Relaxed structures: Hf2TiS6

Sheets with different numbers of layers were taken from layered Hf2TiS6, stacked as in the bulk. Each sheet stands free in vacuum, and its atoms and in-plane lattice relaxed.

A sheet of Hf2TiS6 (C2/m), 2 layers, relaxed in PBE+D3(BJ) (GPAW):
18
Lattice="9.3532 0.0001 0 -0.6709 3.4785 0 0 0 21.6421" pbc="T T F"
S 7.103 1.37 6.519
S 3.682 2.514 6.462
S 0.906 0.175 6.552
Hf 2.969 0.573 7.926
Ti -0.33 1.74 7.988
Hf 5.717 2.907 7.967
S 5 0.964 9.428
S 1.603 2.113 9.398
S 7.757 3.3 9.391
S 1.013 0.195 12.215
S 3.739 2.525 12.245
S 6.939 1.338 12.251
Hf 3.044 0.587 13.716
Hf 8.979 1.732 13.675
Ti 5.672 2.898 13.654
S 5.107 0.985 15.091
S 7.593 3.268 15.123
S 1.66 2.124 15.18
